Relaxed structures: FePt2Ni

In FePt2Ni, every Fe atom was replaced by Re or Os. Each began in the structure of FePt2Ni, and the atoms and the lattice relaxed within its symmetry.

OsPt2Ni (P4/mmm), relaxed in r2SCAN (VASP):
{"group": "P4/mmm", "cell": {"a": 3.8, "c": 3.843}, "sites": [["Ni", "1c", 0.5, 0.5, 0], ["Os", "1a", 0, 0, 0], ["Pt", "2e", 0, 0.5, 0.5]]}

RePt2Ni (P4/mmm), held on the lattice of FePt2Ni, spin-polarized, relaxed in PBEsol (VASP):
{"group": "P4/mmm", "cell": {"a": 3.81, "c": 3.631}, "sites": [["Ni", "1c", 0.5, 0.5, 0], ["Pt", "2e", 0, 0.5, 0.5], ["Re", "1a", 0, 0, 0]]}
